Relaxed structures: ScInAlN3

A uniaxial stress strained ScInAlN3 along [11-20]. Positive strain is tensile. Indices refer to the conventional cell of the ordered crystal (P3m1). The atoms and the rest of the lattice relaxed, so that the only stress is the imposed one.

ScInAlN3 (P3m1), relaxed in r2SCAN:
{"group": "P3m1", "cell": {"a": 3.125, "c": 30.529}, "sites": [["Al", "1b", "1/3", "2/3", 0.3286], ["Al", "1b", "1/3", "2/3", 0.835], ["Al", "1c", "2/3", "1/3", 0.1692], ["Al", "1c", "2/3", "1/3", 0.6691], ["In", "1a", 0, 0, 0.0021], ["In", "1a", 0, 0, 0.4957], ["In", "1a", 0, 0, 0.752], ["In", "1b", "1/3", "2/3", 0.5863], ["N", "1a", 0, 0, 0.1324], ["N", "1a", 0, 0, 0.3656], ["N", "1a", 0, 0, 0.6331], ["N", "1a", 0, 0, 0.8719], ["N", "1b", "1/3", "2/3", 0.2061], ["N", "1b", "1/3", "2/3", 0.4502], ["N", "1b", "1/3", "2/3", 0.7054], ["N", "1b", "1/3", "2/3", 0.9565], ["N", "1c", "2/3", "1/3", 0.0478], ["N", "1c", "2/3", "1/3", 0.2918], ["N", "1c", "2/3", "1/3", 0.541], ["N", "1c", "2/3", "1/3", 0.7989], ["Sc", "1a", 0, 0, 0.2489], ["Sc", "1b", "1/3", "2/3", 0.0894], ["Sc", "1c", "2/3", "1/3", 0.4084], ["Sc", "1c", "2/3", "1/3", 0.9148]]}

ScInAlN3 (P3m1), relaxed in PBEsol:
{"group": "P3m1", "cell": {"a": 3.119, "c": 30.413}, "sites": [["Al", "1b", "1/3", "2/3", 0.3283], ["Al", "1b", "1/3", "2/3", 0.8356], ["Al", "1c", "2/3", "1/3", 0.1692], ["Al", "1c", "2/3", "1/3", 0.6691], ["In", "1a", 0, 0, 0.0024], ["In", "1a", 0, 0, 0.495], ["In", "1a", 0, 0, 0.7523], ["In", "1b", "1/3", "2/3", 0.586], ["N", "1a", 0, 0, 0.1322], ["N", "1a", 0, 0, 0.3654], ["N", "1a", 0, 0, 0.6331], ["N", "1a", 0, 0, 0.8726], ["N", "1b", "1/3", "2/3", 0.2062], ["N", "1b", "1/3", "2/3", 0.4493], ["N", "1b", "1/3", "2/3", 0.7054], ["N", "1b", "1/3", "2/3", 0.9566], ["N", "1c", "2/3", "1/3", 0.0483], ["N", "1c", "2/3", "1/3", 0.2914], ["N", "1c", "2/3", "1/3", 0.5406], ["N", "1c", "2/3", "1/3", 0.7995], ["Sc", "1a", 0, 0, 0.2487], ["Sc", "1b", "1/3", "2/3", 0.0895], ["Sc", "1c", "2/3", "1/3", 0.4079], ["Sc", "1c", "2/3", "1/3", 0.9152]]}

ScInAlN3 (P3m1), -0.75% uniaxial strain along [11-20], relaxed in r2SCAN:
{"group": "Cm", "cell": {"a": 5.427, "b": 3.101, "c": 30.561, "beta": 90.22}, "sites": [["Al", "2a", 0.1664, 0.5, 0.165], ["Al", "2a", 0.1681, 0.5, 0.6714], ["Al", "2a", 0.3322, 0, 0.8308], ["Al", "2a", 0.3325, 0, 0.3309], ["In", "2a", 0.0009, 0, 0.5043], ["In", "2a", 0.1653, 0.5, 0.4137], ["In", "2a", 0.4995, 0.5, 0.9979], ["In", "2a", 0.4996, 0.5, 0.248], ["N", "2a", 0.002, 0, 0.1281], ["N", "2a", 0.0034, 0, 0.6345], ["N", "2a", 0.167, 0.5, 0.0435], ["N", "2a", 0.1676, 0.5, 0.7939], ["N", "2a", 0.1678, 0.5, 0.2947], ["N", "2a", 0.1684, 0.5, 0.5499], ["N", "2a", 0.3316, 0, 0.2011], ["N", "2a", 0.332, 0, 0.9522], ["N", "2a", 0.3328, 0, 0.7082], ["N", "2a", 0.3332, 0, 0.459], ["N", "2a", 0.497, 0.5, 0.8676], ["N", "2a", 0.4975, 0.5, 0.3669], ["Sc", "2a", 0.0002, 0, 0.7511], ["Sc", "2a", 0.1641, 0.5, 0.9106], ["Sc", "2a", 0.3348, 0, 0.0853], ["Sc", "2a", 0.3363, 0, 0.5916]]}

ScInAlN3 (P3m1), -0.75% uniaxial strain along [11-20], relaxed in PBEsol:
{"group": "Cm", "cell": {"a": 5.416, "b": 3.096, "c": 30.448, "beta": 90.18}, "sites": [["Al", "2a", 0.1663, 0.5, 0.1644], ["Al", "2a", 0.168, 0.5, 0.6717], ["Al", "2a", 0.3323, 0, 0.8308], ["Al", "2a", 0.3326, 0, 0.3309], ["In", "2a", 0.001, 0, 0.505], ["In", "2a", 0.1655, 0.5, 0.414], ["In", "2a", 0.4994, 0.5, 0.9976], ["In", "2a", 0.4996, 0.5, 0.2477], ["N", "2a", 0.0017, 0, 0.1274], ["N", "2a", 0.0031, 0, 0.6347], ["N", "2a", 0.1669, 0.5, 0.0434], ["N", "2a", 0.1674, 0.5, 0.7938], ["N", "2a", 0.1676, 0.5, 0.2946], ["N", "2a", 0.1683, 0.5, 0.5507], ["N", "2a", 0.3318, 0, 0.2005], ["N", "2a", 0.3321, 0, 0.9517], ["N", "2a", 0.3329, 0, 0.7086], ["N", "2a", 0.3333, 0, 0.4594], ["N", "2a", 0.4972, 0.5, 0.8677], ["N", "2a", 0.4978, 0.5, 0.3669], ["Sc", "2a", 0.0002, 0, 0.7513], ["Sc", "2a", 0.1642, 0.5, 0.9104], ["Sc", "2a", 0.3347, 0, 0.0848], ["Sc", "2a", 0.3362, 0, 0.5921]]}

ScInAlN3 (P3m1), +0.75% uniaxial strain along [11-20], relaxed in r2SCAN:
{"group": "Cm", "cell": {"a": 5.398, "b": 3.148, "c": 30.5, "beta": 90.22}, "sites": [["Al", "2a", 0.1655, 0.5, 0.8309], ["Al", "2a", 0.1658, 0.5, 0.3309], ["Al", "2a", 0.333, 0, 0.165], ["Al", "2a", 0.3347, 0, 0.6714], ["In", "2a", 0.0009, 0, 0.5043], ["In", "2a", 0.332, 0, 0.4138], ["In", "2a", 0.4995, 0.5, 0.9979], ["In", "2a", 0.4996, 0.5, 0.248], ["N", "2a", 0.0019, 0, 0.128], ["N", "2a", 0.0034, 0, 0.6344], ["N", "2a", 0.165, 0.5, 0.2011], ["N", "2a", 0.1654, 0.5, 0.9522], ["N", "2a", 0.1661, 0.5, 0.7082], ["N", "2a", 0.1666, 0.5, 0.459], ["N", "2a", 0.3336, 0, 0.0435], ["N", "2a", 0.3342, 0, 0.7939], ["N", "2a", 0.3344, 0, 0.2946], ["N", "2a", 0.335, 0, 0.5498], ["N", "2a", 0.497, 0.5, 0.8677], ["N", "2a", 0.4976, 0.5, 0.3669], ["Sc", "2a", 0.0002, 0, 0.7511], ["Sc", "2a", 0.1681, 0.5, 0.0852], ["Sc", "2a", 0.1695, 0.5, 0.5916], ["Sc", "2a", 0.3308, 0, 0.9106]]}

ScInAlN3 (P3m1), +0.75% uniaxial strain along [11-20], relaxed in PBEsol:
{"group": "Cm", "cell": {"a": 5.389, "b": 3.142, "c": 30.379, "beta": 90.19}, "sites": [["Al", "2a", 0.1656, 0.5, 0.8309], ["Al", "2a", 0.1659, 0.5, 0.3309], ["Al", "2a", 0.3329, 0, 0.1644], ["Al", "2a", 0.3347, 0, 0.6717], ["In", "2a", 0.001, 0, 0.505], ["In", "2a", 0.3322, 0, 0.414], ["In", "2a", 0.4994, 0.5, 0.9976], ["In", "2a", 0.4996, 0.5, 0.2477], ["N", "2a", 0.0016, 0, 0.1273], ["N", "2a", 0.0031, 0, 0.6346], ["N", "2a", 0.1651, 0.5, 0.2005], ["N", "2a", 0.1654, 0.5, 0.9517], ["N", "2a", 0.1663, 0.5, 0.7086], ["N", "2a", 0.1667, 0.5, 0.4595], ["N", "2a", 0.3335, 0, 0.0434], ["N", "2a", 0.3341, 0, 0.7937], ["N", "2a", 0.3342, 0, 0.2946], ["N", "2a", 0.335, 0, 0.5507], ["N", "2a", 0.4973, 0.5, 0.8678], ["N", "2a", 0.4979, 0.5, 0.3669], ["Sc", "2a", 0.0002, 0, 0.7513], ["Sc", "2a", 0.1679, 0.5, 0.0847], ["Sc", "2a", 0.1695, 0.5, 0.5921], ["Sc", "2a", 0.3309, 0, 0.9105]]}

ScInAlN3 (P3m1), +1.5% uniaxial strain along [11-20], relaxed in r2SCAN:
{"group": "Cm", "cell": {"a": 5.384, "b": 3.172, "c": 30.473, "beta": 90.45}, "sites": [["Al", "2a", 0.1645, 0.5, 0.8309], ["Al", "2a", 0.1651, 0.5, 0.3309], ["Al", "2a", 0.3328, 0, 0.165], ["Al", "2a", 0.3361, 0, 0.6713], ["In", "2a", 0.0019, 0, 0.5043], ["In", "2a", 0.3308, 0, 0.4138], ["In", "2a", 0.4989, 0.5, 0.998], ["In", "2a", 0.4992, 0.5, 0.248], ["N", "2a", 0.0038, 0, 0.128], ["N", "2a", 0.0067, 0, 0.6343], ["N", "2a", 0.1634, 0.5, 0.2011], ["N", "2a", 0.1641, 0.5, 0.9523], ["N", "2a", 0.1656, 0.5, 0.7082], ["N", "2a", 0.1665, 0.5, 0.459], ["N", "2a", 0.3338, 0, 0.0435], ["N", "2a", 0.3351, 0, 0.7938], ["N", "2a", 0.3353, 0, 0.2946], ["N", "2a", 0.3367, 0, 0.5498], ["N", "2a", 0.4941, 0.5, 0.8677], ["N", "2a", 0.4953, 0.5, 0.367], ["Sc", "2a", 0.0003, 0, 0.7511], ["Sc", "2a", 0.1694, 0.5, 0.0852], ["Sc", "2a", 0.1723, 0.5, 0.5916], ["Sc", "2a", 0.3283, 0, 0.9107]]}

ScInAlN3 (P3m1), +1.5% uniaxial strain along [11-20], relaxed in PBEsol:
{"group": "Cm", "cell": {"a": 5.376, "b": 3.166, "c": 30.348, "beta": 90.38}, "sites": [["Al", "2a", 0.1646, 0.5, 0.8309], ["Al", "2a", 0.1652, 0.5, 0.3309], ["Al", "2a", 0.3325, 0, 0.1644], ["Al", "2a", 0.336, 0, 0.6717], ["In", "2a", 0.002, 0, 0.505], ["In", "2a", 0.3311, 0, 0.4141], ["In", "2a", 0.4988, 0.5, 0.9976], ["In", "2a", 0.4992, 0.5, 0.2477], ["N", "2a", 0.0031, 0, 0.1273], ["N", "2a", 0.0062, 0, 0.6345], ["N", "2a", 0.1635, 0.5, 0.2005], ["N", "2a", 0.1642, 0.5, 0.9517], ["N", "2a", 0.1659, 0.5, 0.7086], ["N", "2a", 0.1668, 0.5, 0.4595], ["N", "2a", 0.3335, 0, 0.0434], ["N", "2a", 0.3349, 0, 0.7937], ["N", "2a", 0.3351, 0, 0.2946], ["N", "2a", 0.3366, 0, 0.5506], ["N", "2a", 0.4946, 0.5, 0.8679], ["N", "2a", 0.4959, 0.5, 0.367], ["Sc", "2a", 0.0004, 0, 0.7513], ["Sc", "2a", 0.1691, 0.5, 0.0847], ["Sc", "2a", 0.1722, 0.5, 0.592], ["Sc", "2a", 0.3285, 0, 0.9105]]}

ScInAlN3 (P3m1), +1.5% uniaxial strain along [11-20], other dimensions held, relaxed in r2SCAN:
{"group": "Cm", "cell": {"a": 5.412, "b": 3.172, "c": 30.532, "beta": 90.0}, "sites": [["Al", "2a", 0.1648, 0.5, 0.1691], ["Al", "2a", 0.1655, 0.5, 0.6691], ["Al", "2a", 0.3328, 0, 0.835], ["Al", "2a", 0.3355, 0, 0.3287], ["In", "2a", 0.0016, 0, 0.4957], ["In", "2a", 0.3317, 0, 0.5862], ["In", "2a", 0.4991, 0.5, 0.0021], ["In", "2a", 0.4994, 0.5, 0.752], ["N", "2a", 0.0025, 0, 0.872], ["N", "2a", 0.0048, 0, 0.3657], ["N", "2a", 0.1639, 0.5, 0.7989], ["N", "2a", 0.1641, 0.5, 0.0477], ["N", "2a", 0.1662, 0.5, 0.2918], ["N", "2a", 0.1667, 0.5, 0.541], ["N", "2a", 0.3341, 0, 0.9566], ["N", "2a", 0.3342, 0, 0.2062], ["N", "2a", 0.3352, 0, 0.7054], ["N", "2a", 0.3364, 0, 0.4502], ["N", "2a", 0.4956, 0.5, 0.1322], ["N", "2a", 0.4963, 0.5, 0.633], ["Sc", "2a", 0.0002, 0, 0.2489], ["Sc", "2a", 0.1688, 0.5, 0.9148], ["Sc", "2a", 0.1711, 0.5, 0.4085], ["Sc", "2a", 0.3293, 0, 0.0893]]}

ScInAlN3 (P3m1), +1.5% uniaxial strain along [11-20], other dimensions held, relaxed in PBEsol:
{"group": "Cm", "cell": {"a": 5.402, "b": 3.166, "c": 30.413, "beta": 90.0}, "sites": [["Al", "2a", 0.1649, 0.5, 0.1691], ["Al", "2a", 0.1657, 0.5, 0.6691], ["Al", "2a", 0.3326, 0, 0.8357], ["Al", "2a", 0.3355, 0, 0.3284], ["In", "2a", 0.0017, 0, 0.495], ["In", "2a", 0.3319, 0, 0.5859], ["In", "2a", 0.499, 0.5, 0.0024], ["In", "2a", 0.4994, 0.5, 0.7523], ["N", "2a", 0.0022, 0, 0.8728], ["N", "2a", 0.0046, 0, 0.3655], ["N", "2a", 0.1639, 0.5, 0.7995], ["N", "2a", 0.1641, 0.5, 0.0482], ["N", "2a", 0.1664, 0.5, 0.2913], ["N", "2a", 0.1669, 0.5, 0.5405], ["N", "2a", 0.334, 0, 0.9566], ["N", "2a", 0.3341, 0, 0.2063], ["N", "2a", 0.3351, 0, 0.7054], ["N", "2a", 0.3364, 0, 0.4494], ["N", "2a", 0.4958, 0.5, 0.1321], ["N", "2a", 0.4966, 0.5, 0.633], ["Sc", "2a", 0.0002, 0, 0.2487], ["Sc", "2a", 0.1687, 0.5, 0.9153], ["Sc", "2a", 0.1711, 0.5, 0.408], ["Sc", "2a", 0.3293, 0, 0.0894]]}
